Relaxed structures: Pd3In

In Pd3In, every In atom was replaced by Al, Ga or Cd. Each began in the structure of Pd3In, and the atoms and the lattice relaxed within its symmetry.

Pd3In (Pm-3m), relaxed in r2SCAN-L (VASP):
{"group": "Pm-3m", "cell": {"a": 4.031}, "sites": [["In", "1a", 0, 0, 0], ["Pd", "3c", 0, 0.5, 0.5]]}

Pd3In (Pm-3m), relaxed in LAK (VASP):
{"group": "Pm-3m", "cell": {"a": 4.115}, "sites": [["In", "1a", 0, 0, 0], ["Pd", "3c", 0, 0.5, 0.5]]}

Pd3In (Pm-3m), relaxed in WC (SIESTA):
{"group": "Pm-3m", "cell": {"a": 3.981}, "sites": [["In", "1a", 0, 0, 0], ["Pd", "3c", 0, 0.5, 0.5]]}

Pd3Al (Pm-3m), unstable to distortion according to a learned potential, relaxed in r2SCAN-L (VASP):
{"group": "Pm-3m", "cell": {"a": 3.896}, "sites": [["Al", "1a", 0, 0, 0], ["Pd", "3c", 0, 0.5, 0.5]]}

Pd3Al (Pm-3m), unstable to distortion according to a learned potential, relaxed in LAK (VASP):
{"group": "Pm-3m", "cell": {"a": 3.961}, "sites": [["Al", "1a", 0, 0, 0], ["Pd", "3c", 0, 0.5, 0.5]]}

Pd3Ga (Pm-3m), unstable to distortion according to a learned potential, relaxed in r2SCAN (VASP):
{"group": "Pm-3m", "cell": {"a": 3.889}, "sites": [["Ga", "1a", 0, 0, 0], ["Pd", "3c", 0, 0.5, 0.5]]}

Pd3Ga (Pm-3m), unstable to distortion according to a learned potential, relaxed in PBEsol (VASP):
{"group": "Pm-3m", "cell": {"a": 3.859}, "sites": [["Ga", "1a", 0, 0, 0], ["Pd", "3c", 0, 0.5, 0.5]]}

Pd3Ga (Pm-3m), unstable to distortion according to a learned potential, relaxed in r2SCAN-L (VASP):
{"group": "Pm-3m", "cell": {"a": 3.912}, "sites": [["Ga", "1a", 0, 0, 0], ["Pd", "3c", 0, 0.5, 0.5]]}

Pd3Ga (Pm-3m), unstable to distortion according to a learned potential, relaxed in LAK (VASP):
{"group": "Pm-3m", "cell": {"a": 3.986}, "sites": [["Ga", "1a", 0, 0, 0], ["Pd", "3c", 0, 0.5, 0.5]]}

Pd3Ga (Pm-3m), unstable to distortion according to a learned potential, relaxed in HSE06 (VASP):
{"group": "Pm-3m", "cell": {"a": 3.892}, "sites": [["Ga", "1a", 0, 0, 0], ["Pd", "3c", 0, 0.5, 0.5]]}

Pd3Ga (Pm-3m), unstable to distortion according to a learned potential, relaxed in WC (SIESTA):
{"group": "Pm-3m", "cell": {"a": 3.867}, "sites": [["Ga", "1a", 0, 0, 0], ["Pd", "3c", 0, 0.5, 0.5]]}

Pd3Cd (Pm-3m), relaxed in r2SCAN (VASP):
{"group": "Pm-3m", "cell": {"a": 3.996}, "sites": [["Cd", "1a", 0, 0, 0], ["Pd", "3c", 0, 0.5, 0.5]]}

Pd3Cd (Pm-3m), relaxed in PBEsol (VASP):
{"group": "Pm-3m", "cell": {"a": 3.957}, "sites": [["Cd", "1a", 0, 0, 0], ["Pd", "3c", 0, 0.5, 0.5]]}

Pd3Cd (Pm-3m), relaxed in LDA (GPAW):
{"group": "Pm-3m", "cell": {"a": 3.912}, "sites": [["Cd", "1a", 0, 0, 0], ["Pd", "3c", 0, 0.5, 0.5]]}

Pd3Cd (Pm-3m), relaxed in r2SCAN-L (VASP):
{"group": "Pm-3m", "cell": {"a": 4.022}, "sites": [["Cd", "1a", 0, 0, 0], ["Pd", "3c", 0, 0.5, 0.5]]}

Pd3Cd (Pm-3m), relaxed in LAK (VASP):
{"group": "Pm-3m", "cell": {"a": 4.117}, "sites": [["Cd", "1a", 0, 0, 0], ["Pd", "3c", 0, 0.5, 0.5]]}

Pd3Cd (Pm-3m), relaxed in HSE06 (VASP):
{"group": "Pm-3m", "cell": {"a": 4.006}, "sites": [["Cd", "1a", 0, 0, 0], ["Pd", "3c", 0, 0.5, 0.5]]}

Pd3Cd (Pm-3m), relaxed in WC (SIESTA):
{"group": "Pm-3m", "cell": {"a": 3.958}, "sites": [["Cd", "1a", 0, 0, 0], ["Pd", "3c", 0, 0.5, 0.5]]}

Pd3Cd (Pm-3m), held on the lattice of Pd3In, relaxed in r2SCAN (VASP):
{"group": "Pm-3m", "cell": {"a": 4.005}, "sites": [["Cd", "1a", 0, 0, 0], ["Pd", "3c", 0, 0.5, 0.5]]}

Pd3Cd (Pm-3m), held on the lattice of Pd3In, relaxed in PBEsol (VASP):
{"group": "Pm-3m", "cell": {"a": 3.971}, "sites": [["Cd", "1a", 0, 0, 0], ["Pd", "3c", 0, 0.5, 0.5]]}

Pd3Cd (Pm-3m), held on the lattice of Pd3In, relaxed in r2SCAN-L (VASP):
{"group": "Pm-3m", "cell": {"a": 4.031}, "sites": [["Cd", "1a", 0, 0, 0], ["Pd", "3c", 0, 0.5, 0.5]]}

Pd3Cd (Pm-3m), held on the lattice of Pd3In, relaxed in LAK (VASP):
{"group": "Pm-3m", "cell": {"a": 4.114}, "sites": [["Cd", "1a", 0, 0, 0], ["Pd", "3c", 0, 0.5, 0.5]]}

Pd3Cd (Pm-3m), held on the lattice of Pd3In, relaxed in HSE06 (VASP):
{"group": "Pm-3m", "cell": {"a": 4.007}, "sites": [["Cd", "1a", 0, 0, 0], ["Pd", "3c", 0, 0.5, 0.5]]}

Pd3Cd (Pm-3m), held on the lattice of Pd3In, relaxed in WC (SIESTA):
{"group": "Pm-3m", "cell": {"a": 3.981}, "sites": [["Cd", "1a", 0, 0, 0], ["Pd", "3c", 0, 0.5, 0.5]]}
